Relaxed structures: InAlN2

One point defect at a time was put into InAlN2: N vacancy; In vacancy; Al-on-In antisite. The perfect cell has 32 atoms. Its lattice was held, and the atoms relaxed.

A neutral N vacancy in InAlN2 (I-42d), 32-atom cell, spin-polarized, relaxed in r2SCAN:
{"group": "C2", "cell": {"a": 9.417, "b": 9.417, "c": 10.321, "beta": 117.14}, "sites": [["Al", "4c", 0.0614, 0.4367, 0.8747], ["Al", "4c", 0.0621, 0.6862, 0.375], ["Al", "4c", 0.0628, 0.9357, 0.8759], ["Al", "4c", 0.0719, 0.1934, 0.3623], ["In", "4c", 0.1722, 0.9497, 0.6128], ["In", "4c", 0.1862, 0.4362, 0.6236], ["In", "4c", 0.1863, 0.6839, 0.1258], ["In", "4c", 0.1916, 0.1896, 0.1234], ["N", "2a", 0, 0.3355, 0], ["N", "2a", 0, 0.8342, 0], ["N", "2b", 0, 0.5857, 0.5], ["N", "4c", 0.0992, 0.8142, 0.7475], ["N", "4c", 0.1006, 0.5605, 0.2513], ["N", "4c", 0.1007, 0.3098, 0.7495], ["N", "4c", 0.1029, 0.0605, 0.2458], ["N", "4c", 0.2494, 0.5362, 0.9998], ["N", "4c", 0.2495, 0.2862, 0.5]]}

A neutral In vacancy in InAlN2 (I-42d), 32-atom cell, spin-polarized, relaxed in r2SCAN:
{"group": "I-4", "cell": {"a": 6.659, "c": 18.368}, "sites": [["Al", "4e", 0, 0, 0.2478], ["Al", "4f", 0, 0.5, 0.5069], ["Al", "8g", 0.2404, 0.2462, 0.3728], ["In", "2b", 0, 0, 0.5], ["In", "2c", 0, 0.5, 0.25], ["In", "2d", 0, 0.5, 0.75], ["In", "8g", 0.2463, 0.2486, 0.1245], ["N", "8g", 0.0186, 0.2224, 0.3097], ["N", "8g", 0.024, 0.73, 0.5644], ["N", "8g", 0.0256, 0.68, 0.0695], ["N", "8g", 0.0267, 0.2265, 0.8142]]}

A neutral In vacancy in InAlN2 (I-42d), 32-atom cell, spin-polarized, relaxed in PBE:
{"group": "I-4", "cell": {"a": 6.709, "c": 18.557}, "sites": [["Al", "4e", 0, 0, 0.2477], ["Al", "4f", 0, 0.5, 0.5066], ["Al", "8g", 0.2402, 0.2464, 0.3728], ["In", "2b", 0, 0, 0.5], ["In", "2c", 0, 0.5, 0.25], ["In", "2d", 0, 0.5, 0.75], ["In", "8g", 0.2464, 0.2486, 0.1245], ["N", "8g", 0.0187, 0.2221, 0.3097], ["N", "8g", 0.0244, 0.7296, 0.5643], ["N", "8g", 0.0256, 0.6799, 0.0696], ["N", "8g", 0.0269, 0.2262, 0.8142]]}

A neutral Al-on-In antisite in InAlN2 (I-42d), 32-atom cell, relaxed in r2SCAN:
{"group": "I-4", "cell": {"a": 6.659, "c": 18.368}, "sites": [["Al", "2a", 0, 0, 0], ["Al", "4e", 0, 0, 0.2526], ["Al", "4f", 0, 0.5, 0.5007], ["Al", "8g", 0.2462, 0.2468, 0.877], ["In", "2b", 0, 0, 0.5], ["In", "2c", 0, 0.5, 0.25], ["In", "2d", 0, 0.5, 0.75], ["In", "8g", 0.245, 0.7542, 0.8771], ["N", "8g", 0.0234, 0.2296, 0.3154], ["N", "8g", 0.0235, 0.7257, 0.5625], ["N", "8g", 0.0238, 0.7483, 0.0556], ["N", "8g", 0.0251, 0.2238, 0.8116]]}

A neutral Al-on-In antisite in InAlN2 (I-42d), 32-atom cell, relaxed in PBE:
{"group": "I-4", "cell": {"a": 6.709, "c": 18.557}, "sites": [["Al", "2a", 0, 0, 0], ["Al", "4e", 0, 0, 0.2526], ["Al", "4f", 0, 0.5, 0.5007], ["Al", "8g", 0.2463, 0.2468, 0.8771], ["In", "2b", 0, 0, 0.5], ["In", "2c", 0, 0.5, 0.25], ["In", "2d", 0, 0.5, 0.75], ["In", "8g", 0.2451, 0.7542, 0.8771], ["N", "8g", 0.0237, 0.2293, 0.3154], ["N", "8g", 0.0238, 0.7255, 0.5625], ["N", "8g", 0.0241, 0.7483, 0.0556], ["N", "8g", 0.0254, 0.2236, 0.8116]]}
